Tetragonal Sc2In2AlN5 from first principles

The starting structure is that of ScN (Fm-3m), with 2/5 of the Sc replaced by In and 1/5 of the Sc replaced by Al in one ordered arrangement.

How was it computed?
We optimised the atoms and lattice with plane-wave PBE in Quantum ESPRESSO, keeping the symmetry. We then ran SCAN (VASP) on the result. For comparison we relaxed it with the machine-learned potential PET-OMat-S.

Computing times, on virtual CPUs of a shared server
Method | k-points | One run
PBE (Quantum ESPRESSO) | 8×8×8 | 1.9 min on 8 CPUs
SCAN (VASP) | 8×8×8 | not given
PET-OMat-S | n/a | under 1 s on 1 CPU
One run is the wall time to compute the 10-atom cell from scratch, at fixed geometry with those k-points, plus any analysis of its bands, orbitals and charges, which differs between methods.

A machine-learned potential finds that this structure, once disturbed, distorts and gains at least 5 meV per atom.

Where are the atoms?
data_Sc2In2AlN5
_symmetry_space_group_name_H-M 'I4mm'
_symmetry_Int_Tables_number 107
_cell_length_a 3.207
_cell_length_b 3.207
_cell_length_c 22.604
_cell_angle_alpha 90
_cell_angle_beta 90
_cell_angle_gamma 90
loop_
_atom_site_label
_atom_site_fract_x
_atom_site_fract_y
_atom_site_fract_z
N1 0 0 0.1031
N2 0 0 0.695
N3 0 0 0.2946
N4 0 0 0.8997
N5 0 0 0.5118
Al1 0 0 0.6029
Sc1 0 0 0.1948
Sc2 0 0 0.7941
In1 0 0 0.0053
In2 0 0 0.3986

Sc has 6 N at 2.07 to 2.39 Å; Al has 6 N at 2.06 to 2.27 Å; In has 6 N at 2.21 to 2.56 Å.

What does the calculation predict?
Property | Method and value
Band gap (eV) | PBE gives 0.23, SCAN gives 0.59
Formation energy (eV/atom) | PBE gives −0.783, PET-OMat-S gives −0.832
Volume per atom (Å³) | PBE gives 11.62, PET-OMat-S gives 11.68
Harmonic-mean electron mass (m_e) | SCAN gives 0.319
Harmonic-mean hole mass (m_e) | SCAN gives 0.64

What is known of its stability?
At 0 K, PET-OMat-S finds it unstable, with imaginary vibration at the zone centre (down to 190i cm⁻¹).